Relaxed structures: Hf5TaC4N2

In Hf5TaC4N2, one Hf atom in 15 (site 3 of 3) was replaced by Na or Zr. All runs used one cell of 36 atoms, in which the atoms and the lattice relaxed.

Hf5TaC4N2 (P-3m1), relaxed in r2SCAN+D3(BJ)-ATM:
{"group": "P-3m1", "cell": {"a": 3.234, "c": 15.77}, "sites": [["C", "2d", "1/3", "2/3", 0.419], ["C", "2d", "1/3", "2/3", 0.913], ["Hf", "1a", 0, 0, 0], ["Hf", "2d", "1/3", "2/3", 0.1661], ["Hf", "2d", "1/3", "2/3", 0.6602], ["N", "2c", 0, 0, 0.2532], ["Ta", "1b", 0, 0, 0.5]]}

Hf5TaC4N2 (P-3m1), relaxed in HISS:
{"group": "P-3m1", "cell": {"a": 3.23, "c": 15.749}, "sites": [["C", "2d", "1/3", "2/3", 0.0873], ["C", "2d", "1/3", "2/3", 0.5808], ["Hf", "1a", 0, 0, 0], ["Hf", "2d", "1/3", "2/3", 0.3405], ["Hf", "2d", "1/3", "2/3", 0.8338], ["N", "2c", 0, 0, 0.2533], ["Ta", "1b", 0, 0, 0.5]]}

Hf5TaC4N2 (P-3m1), relaxed in HSE06:
{"group": "P-3m1", "cell": {"a": 3.238, "c": 15.782}, "sites": [["C", "2d", "1/3", "2/3", 0.0871], ["C", "2d", "1/3", "2/3", 0.5807], ["Hf", "1a", 0, 0, 0], ["Hf", "2d", "1/3", "2/3", 0.3403], ["Hf", "2d", "1/3", "2/3", 0.8337], ["N", "2c", 0, 0, 0.2533], ["Ta", "1b", 0, 0, 0.5]]}

Na substituting for Hf (site 3 of 3) in Hf5TaC4N2 (P-3m1), 1 in 15, relaxed in r2SCAN:
{"group": "P31m", "cell": {"a": 5.602, "c": 15.89}, "sites": [["C", "1a", 0, 0, 0.0859], ["C", "1a", 0, 0, 0.5814], ["C", "2b", "1/3", "2/3", 0.0859], ["C", "2b", "1/3", "2/3", 0.5815], ["C", "3c", 0, 0.3331, 0.9132], ["C", "3c", 0, 0.3435, 0.4226], ["Hf", "1a", 0, 0, 0.8346], ["Hf", "2b", "1/3", "2/3", 0.3382], ["Hf", "2b", "1/3", "2/3", 0.8342], ["Hf", "3c", 0, 0.3313, 0.1677], ["Hf", "3c", 0, 0.3334, 0.6621], ["Hf", "3c", 0, 0.6661, 0.0003], ["N", "3c", 0, 0.648, 0.249], ["N", "3c", 0, 0.667, 0.7473], ["Na", "1a", 0, 0, 0.3321], ["Ta", "3c", 0, 0.6739, 0.5]]}

Na substituting for Hf (site 3 of 3) in Hf5TaC4N2 (P-3m1), 1 in 15, relaxed in PBEsol:
{"group": "P31m", "cell": {"a": 5.568, "c": 15.794}, "sites": [["C", "1a", 0, 0, 0.0855], ["C", "1a", 0, 0, 0.5812], ["C", "2b", "1/3", "2/3", 0.0857], ["C", "2b", "1/3", "2/3", 0.5812], ["C", "3c", 0, 0.3331, 0.9136], ["C", "3c", 0, 0.3426, 0.4226], ["Hf", "1a", 0, 0, 0.8341], ["Hf", "2b", "1/3", "2/3", 0.3377], ["Hf", "2b", "1/3", "2/3", 0.8338], ["Hf", "3c", 0, 0.331, 0.1677], ["Hf", "3c", 0, 0.3334, 0.6626], ["Hf", "3c", 0, 0.666, 0.0002], ["N", "3c", 0, 0.6492, 0.2492], ["N", "3c", 0, 0.6671, 0.7474], ["Na", "1a", 0, 0, 0.3323], ["Ta", "3c", 0, 0.6733, 0.5002]]}

Na substituting for Hf (site 3 of 3) in Hf5TaC4N2 (P-3m1), 1 in 15, relaxed in r2SCAN+D3(BJ)-ATM:
{"group": "P31m", "cell": {"a": 5.591, "c": 15.858}, "sites": [["C", "1a", 0, 0, 0.0859], ["C", "1a", 0, 0, 0.5813], ["C", "2b", "1/3", "2/3", 0.0859], ["C", "2b", "1/3", "2/3", 0.5815], ["C", "3c", 0, 0.3331, 0.9132], ["C", "3c", 0, 0.3432, 0.4225], ["Hf", "1a", 0, 0, 0.8345], ["Hf", "2b", "1/3", "2/3", 0.3382], ["Hf", "2b", "1/3", "2/3", 0.8341], ["Hf", "3c", 0, 0.3312, 0.1678], ["Hf", "3c", 0, 0.3334, 0.6621], ["Hf", "3c", 0, 0.666, 0.0003], ["N", "3c", 0, 0.6484, 0.2491], ["N", "3c", 0, 0.667, 0.7473], ["Na", "1a", 0, 0, 0.3321], ["Ta", "3c", 0, 0.674, 0.4999]]}

Na substituting for Hf (site 3 of 3) in Hf5TaC4N2 (P-3m1), 1 in 15, relaxed in HISS:
{"group": "P31m", "cell": {"a": 5.584, "c": 15.848}, "sites": [["C", "1a", 0, 0, 0.0861], ["C", "1a", 0, 0, 0.5811], ["C", "2b", "1/3", "2/3", 0.0859], ["C", "2b", "1/3", "2/3", 0.5813], ["C", "3c", 0, 0.3331, 0.913], ["C", "3c", 0, 0.3436, 0.4229], ["Hf", "1a", 0, 0, 0.8346], ["Hf", "2b", "1/3", "2/3", 0.3384], ["Hf", "2b", "1/3", "2/3", 0.8343], ["Hf", "3c", 0, 0.3314, 0.1676], ["Hf", "3c", 0, 0.3337, 0.6619], ["Hf", "3c", 0, 0.6661, 0.0003], ["N", "3c", 0, 0.6469, 0.2491], ["N", "3c", 0, 0.667, 0.7471], ["Na", "1a", 0, 0, 0.3322], ["Ta", "3c", 0, 0.6732, 0.5001]]}

Na substituting for Hf (site 3 of 3) in Hf5TaC4N2 (P-3m1), 1 in 15, relaxed in HSE06:
{"group": "P31m", "cell": {"a": 5.597, "c": 15.882}, "sites": [["C", "1a", 0, 0, 0.086], ["C", "1a", 0, 0, 0.5811], ["C", "2b", "1/3", "2/3", 0.0859], ["C", "2b", "1/3", "2/3", 0.5812], ["C", "3c", 0, 0.3331, 0.9131], ["C", "3c", 0, 0.3432, 0.4228], ["Hf", "1a", 0, 0, 0.8345], ["Hf", "2b", "1/3", "2/3", 0.3383], ["Hf", "2b", "1/3", "2/3", 0.8341], ["Hf", "3c", 0, 0.3313, 0.1677], ["Hf", "3c", 0, 0.3335, 0.662], ["Hf", "3c", 0, 0.6661, 0.0003], ["N", "3c", 0, 0.6476, 0.2491], ["N", "3c", 0, 0.667, 0.7472], ["Na", "1a", 0, 0, 0.3323], ["Ta", "3c", 0, 0.6736, 0.5]]}

Zr substituting for Hf (site 3 of 3) in Hf5TaC4N2 (P-3m1), 1 in 15, relaxed in r2SCAN:
{"group": "P31m", "cell": {"a": 5.616, "c": 15.81}, "sites": [["C", "1a", 0, 0, 0.0869], ["C", "1a", 0, 0, 0.5812], ["C", "2b", "1/3", "2/3", 0.0867], ["C", "2b", "1/3", "2/3", 0.5814], ["C", "3c", 0, 0.3333, 0.9128], ["C", "3c", 0, 0.3364, 0.4198], ["Hf", "1a", 0, 0, 0.8338], ["Hf", "2b", "1/3", "2/3", 0.3395], ["Hf", "2b", "1/3", "2/3", 0.834], ["Hf", "3c", 0, 0.3334, 0.1659], ["Hf", "3c", 0, 0.3339, 0.6603], ["Hf", "3c", 0, 0.6665, 0.9999], ["N", "3c", 0, 0.6625, 0.2524], ["N", "3c", 0, 0.6667, 0.7468], ["Ta", "3c", 0, 0.6649, 0.5001], ["Zr", "1a", 0, 0, 0.3406]]}

Zr substituting for Hf (site 3 of 3) in Hf5TaC4N2 (P-3m1), 1 in 15, relaxed in PBEsol:
{"group": "P31m", "cell": {"a": 5.582, "c": 15.708}, "sites": [["C", "1a", 0, 0, 0.0864], ["C", "1a", 0, 0, 0.5808], ["C", "2b", "1/3", "2/3", 0.0863], ["C", "2b", "1/3", "2/3", 0.5809], ["C", "3c", 0, 0.3333, 0.9133], ["C", "3c", 0, 0.3357, 0.4201], ["Hf", "1a", 0, 0, 0.8334], ["Hf", "2b", "1/3", "2/3", 0.3389], ["Hf", "2b", "1/3", "2/3", 0.8334], ["Hf", "3c", 0, 0.3333, 0.1664], ["Hf", "3c", 0, 0.3336, 0.661], ["Hf", "3c", 0, 0.6665, 0.9999], ["N", "3c", 0, 0.6631, 0.2524], ["N", "3c", 0, 0.6667, 0.747], ["Ta", "3c", 0, 0.666, 0.5001], ["Zr", "1a", 0, 0, 0.3395]]}

Zr substituting for Hf (site 3 of 3) in Hf5TaC4N2 (P-3m1), 1 in 15, relaxed in r2SCAN+D3(BJ)-ATM:
{"group": "P31m", "cell": {"a": 5.605, "c": 15.78}, "sites": [["C", "1a", 0, 0, 0.0868], ["C", "1a", 0, 0, 0.5812], ["C", "2b", "1/3", "2/3", 0.0867], ["C", "2b", "1/3", "2/3", 0.5814], ["C", "3c", 0, 0.3333, 0.9129], ["C", "3c", 0, 0.3364, 0.4198], ["Hf", "1a", 0, 0, 0.8338], ["Hf", "2b", "1/3", "2/3", 0.3394], ["Hf", "2b", "1/3", "2/3", 0.8339], ["Hf", "3c", 0, 0.3334, 0.166], ["Hf", "3c", 0, 0.3339, 0.6604], ["Hf", "3c", 0, 0.6665, 0.9999], ["N", "3c", 0, 0.6625, 0.2524], ["N", "3c", 0, 0.6667, 0.7468], ["Ta", "3c", 0, 0.6649, 0.5001], ["Zr", "1a", 0, 0, 0.3405]]}

Zr substituting for Hf (site 3 of 3) in Hf5TaC4N2 (P-3m1), 1 in 15, relaxed in HISS:
{"group": "P31m", "cell": {"a": 5.597, "c": 15.757}, "sites": [["C", "1a", 0, 0, 0.0871], ["C", "1a", 0, 0, 0.5807], ["C", "2b", "1/3", "2/3", 0.087], ["C", "2b", "1/3", "2/3", 0.5812], ["C", "3c", 0, 0.3334, 0.9127], ["C", "3c", 0, 0.3365, 0.4198], ["Hf", "1a", 0, 0, 0.8337], ["Hf", "2b", "1/3", "2/3", 0.3398], ["Hf", "2b", "1/3", "2/3", 0.834], ["Hf", "3c", 0, 0.3332, 0.166], ["Hf", "3c", 0, 0.3345, 0.6596], ["Hf", "3c", 0, 0.6665, 0.9999], ["N", "3c", 0, 0.6629, 0.2528], ["N", "3c", 0, 0.6667, 0.7467], ["Ta", "3c", 0, 0.6623, 0.5001], ["Zr", "1a", 0, 0, 0.3418]]}

Zr substituting for Hf (site 3 of 3) in Hf5TaC4N2 (P-3m1), 1 in 15, relaxed in HSE06:
{"group": "P31m", "cell": {"a": 5.611, "c": 15.79}, "sites": [["C", "1a", 0, 0, 0.087], ["C", "1a", 0, 0, 0.5806], ["C", "2b", "1/3", "2/3", 0.0869], ["C", "2b", "1/3", "2/3", 0.581], ["C", "3c", 0, 0.3334, 0.9128], ["C", "3c", 0, 0.3362, 0.4199], ["Hf", "1a", 0, 0, 0.8336], ["Hf", "2b", "1/3", "2/3", 0.3396], ["Hf", "2b", "1/3", "2/3", 0.8339], ["Hf", "3c", 0, 0.3332, 0.1662], ["Hf", "3c", 0, 0.3343, 0.6599], ["Hf", "3c", 0, 0.6665, 0.9999], ["N", "3c", 0, 0.6629, 0.2528], ["N", "3c", 0, 0.6667, 0.7467], ["Ta", "3c", 0, 0.6632, 0.5], ["Zr", "1a", 0, 0, 0.3414]]}
